Bi2RuAlO6 (Fm-3m)

Bi2RuAlO6 was modelled from La2TiAlO6 (Fm-3m; itself made from LaAlO3 by substitution) by replacing La by Bi, then replacing Ti by Ru.

We optimised the atoms and lattice with plane-wave PBEsol in VASP, keeping the symmetry. We then ran r2SCAN (VASP) on the result. For comparison we relaxed it with the machine-learned potential PET-OMat-S.

Computing times, on virtual CPUs of a shared server
Method | k-points | One run
PBEsol (VASP) | 7×7×7 | 2.4 min on 1 CPU
r2SCAN (VASP) | 7×7×7 | 5.6 min on 2 CPUs
PET-OMat-S | n/a | under 1 s on 1 CPU
One run is the wall time to compute the 10-atom cell from scratch, at fixed geometry with those k-points, plus any analysis of its bands, orbitals and charges, which differs between methods.

A machine-learned potential finds that this structure, once disturbed, distorts and gains at least 130 meV per atom. The density of states is a broadened average over interpolated bands, and can be 20% or more from the value at the Fermi level itself. PBEsol often misses the gap of magnetic compounds like this one. Bulk Bi2RuAlO6 was computed with parallel spins. At its relaxed geometry under PBEsol, one antiparallel start ends within 15 meV per magnetic atom, so the true order is left open.

Property | PBEsol | PET-OMat-S | r2SCAN
Formation energy (eV/atom) | −1.467 | n/a | n/a
Spin moment per atom (μB) | 0.06 | n/a | 0.11
Volume per atom (Å³) | 11.35 | 11.69 | n/a
Density of states at E_F (states/eV per atom) | 0.44 | n/a | 0.32

It has no band gap in PBEsol, and the states at the Fermi level are mainly Ru d and O p. With 10×10×10 k-points in place of 7×7×7, PBEsol gives a spin moment per atom of 0.00 μB.

At 0 K, PET-OMat-S finds it unstable, with imaginary vibration at the zone centre (down to 255i cm⁻¹).

data_Bi2RuAlO6
_symmetry_space_group_name_H-M 'Fm-3m'
_symmetry_Int_Tables_number 225
_cell_length_a 7.687
_cell_length_b 7.687
_cell_length_c 7.687
_cell_angle_alpha 90
_cell_angle_beta 90
_cell_angle_gamma 90
loop_
_atom_site_label
_atom_site_fract_x
_atom_site_fract_y
_atom_site_fract_z
O1 0 0 0.2562
Al1 0 0 0.5
Ru1 0 0 0
Bi1 0.25 0.25 0.25